Relaxed structures: HfTi5N6

One point defect at a time was put into HfTi5N6: N vacancy (site 3 of 4); Hf-on-Ti antisite (site 2 of 3); Ti-on-Hf antisite. The perfect cell has 48 atoms. Its lattice was held, and the atoms relaxed.

A neutral N vacancy (site 3 of 4) in HfTi5N6 (P4/mmm), 48-atom cell, relaxed in r2SCAN:
{"group": "I4/mmm", "cell": {"a": 6.081, "c": 25.762}, "sites": [["Hf", "4d", 0, 0.5, 0.25], ["Hf", "4e", 0, 0, 0.2499], ["N", "2b", 0, 0, 0.5], ["N", "4c", 0, 0.5, 0], ["N", "4e", 0, 0, 0.164], ["N", "4e", 0, 0, 0.3355], ["N", "8f", 0.25, 0.25, 0.25], ["N", "8g", 0, 0.5, 0.1642], ["N", "16m", 0.2491, 0.2491, 0.0806], ["Ti", "4e", 0, 0, 0.0845], ["Ti", "4e", 0, 0, 0.4171], ["Ti", "8g", 0, 0.5, 0.0817], ["Ti", "8h", 0.241, 0.241, 0.5], ["Ti", "16m", 0.2493, 0.2493, 0.1605]]}

A neutral N vacancy (site 3 of 4) in HfTi5N6 (P4/mmm), 48-atom cell, relaxed in PBEsol:
{"group": "I4/mmm", "cell": {"a": 6.043, "c": 25.569}, "sites": [["Hf", "4d", 0, 0.5, 0.25], ["Hf", "4e", 0, 0, 0.2498], ["N", "2b", 0, 0, 0.5], ["N", "4c", 0, 0.5, 0], ["N", "4e", 0, 0, 0.1637], ["N", "4e", 0, 0, 0.3357], ["N", "8f", 0.25, 0.25, 0.25], ["N", "8g", 0, 0.5, 0.1639], ["N", "16m", 0.2489, 0.2489, 0.0809], ["Ti", "4e", 0, 0, 0.0848], ["Ti", "4e", 0, 0, 0.4173], ["Ti", "8g", 0, 0.5, 0.0815], ["Ti", "8h", 0.24, 0.24, 0.5], ["Ti", "16m", 0.2493, 0.2493, 0.1612]]}

A neutral Hf-on-Ti antisite (site 2 of 3) in HfTi5N6 (P4/mmm), 48-atom cell, relaxed in r2SCAN:
{"group": "I4mm", "cell": {"a": 6.081, "c": 25.762}, "sites": [["Hf", "2a", 0, 0, 0.1682], ["Hf", "2a", 0, 0, 0.4996], ["Hf", "2a", 0, 0, 0.9998], ["Hf", "4b", 0, 0.5, 0.5], ["N", "2a", 0, 0, 0.0842], ["N", "2a", 0, 0, 0.2519], ["N", "2a", 0, 0, 0.4144], ["N", "2a", 0, 0, 0.5854], ["N", "2a", 0, 0, 0.7502], ["N", "2a", 0, 0, 0.9142], ["N", "4b", 0, 0.5, 0.0853], ["N", "4b", 0, 0.5, 0.2502], ["N", "4b", 0, 0.5, 0.4144], ["N", "8c", 0.2463, 0.2463, 0.6691], ["N", "8c", 0.2499, 0.2499, 0.9994], ["N", "8c", 0.2499, 0.2499, 0.8315], ["Ti", "2a", 0, 0, 0.3326], ["Ti", "2a", 0, 0, 0.6672], ["Ti", "2a", 0, 0, 0.8327], ["Ti", "4b", 0, 0.5, 0.1672], ["Ti", "4b", 0, 0.5, 0.3325], ["Ti", "8c", 0.2457, 0.2457, 0.7515], ["Ti", "8c", 0.2459, 0.2459, 0.5878], ["Ti", "8c", 0.25, 0.25, 0.4108]]}

A neutral Hf-on-Ti antisite (site 2 of 3) in HfTi5N6 (P4/mmm), 48-atom cell, relaxed in PBEsol:
{"group": "I4mm", "cell": {"a": 6.043, "c": 25.569}, "sites": [["Hf", "2a", 0, 0, 0.1682], ["Hf", "2a", 0, 0, 0.4997], ["Hf", "2a", 0, 0, 0.9996], ["Hf", "4b", 0, 0.5, 0.4999], ["N", "2a", 0, 0, 0.0841], ["N", "2a", 0, 0, 0.2521], ["N", "2a", 0, 0, 0.4142], ["N", "2a", 0, 0, 0.5857], ["N", "2a", 0, 0, 0.7502], ["N", "2a", 0, 0, 0.9138], ["N", "4b", 0, 0.5, 0.0856], ["N", "4b", 0, 0.5, 0.2502], ["N", "4b", 0, 0.5, 0.4141], ["N", "8c", 0.2456, 0.2456, 0.6688], ["N", "8c", 0.2499, 0.2499, 0.9994], ["N", "8c", 0.2499, 0.2499, 0.8317], ["Ti", "2a", 0, 0, 0.3326], ["Ti", "2a", 0, 0, 0.6675], ["Ti", "2a", 0, 0, 0.8325], ["Ti", "4b", 0, 0.5, 0.1675], ["Ti", "4b", 0, 0.5, 0.3324], ["Ti", "8c", 0.2463, 0.2463, 0.7513], ["Ti", "8c", 0.2464, 0.2464, 0.5872], ["Ti", "8c", 0.2499, 0.2499, 0.4115]]}

A neutral Ti-on-Hf antisite in HfTi5N6 (P4/mmm), 48-atom cell, relaxed in r2SCAN:
{"group": "I4/mmm", "cell": {"a": 6.081, "c": 25.762}, "sites": [["Hf", "2b", 0, 0, 0.5], ["Hf", "4c", 0, 0.5, 0], ["N", "4d", 0, 0.5, 0.25], ["N", "4e", 0, 0, 0.0842], ["N", "4e", 0, 0, 0.2499], ["N", "4e", 0, 0, 0.4145], ["N", "8g", 0, 0.5, 0.0855], ["N", "8h", 0.2466, 0.2466, 0], ["N", "16m", 0.25, 0.25, 0.3315], ["Ti", "2a", 0, 0, 0], ["Ti", "4e", 0, 0, 0.1673], ["Ti", "4e", 0, 0, 0.3326], ["Ti", "8f", 0.25, 0.25, 0.25], ["Ti", "8g", 0, 0.5, 0.1674], ["Ti", "16m", 0.2465, 0.2465, 0.088]]}

A neutral Ti-on-Hf antisite in HfTi5N6 (P4/mmm), 48-atom cell, relaxed in PBEsol:
{"group": "I4/mmm", "cell": {"a": 6.043, "c": 25.569}, "sites": [["Hf", "2b", 0, 0, 0.5], ["Hf", "4c", 0, 0.5, 0], ["N", "4d", 0, 0.5, 0.25], ["N", "4e", 0, 0, 0.0843], ["N", "4e", 0, 0, 0.2499], ["N", "4e", 0, 0, 0.4142], ["N", "8g", 0, 0.5, 0.0857], ["N", "8h", 0.2458, 0.2458, 0], ["N", "16m", 0.25, 0.25, 0.1683], ["Ti", "2a", 0, 0, 0], ["Ti", "4e", 0, 0, 0.1674], ["Ti", "4e", 0, 0, 0.3325], ["Ti", "8f", 0.25, 0.25, 0.25], ["Ti", "8g", 0, 0.5, 0.1676], ["Ti", "16m", 0.2469, 0.2469, 0.0875]]}
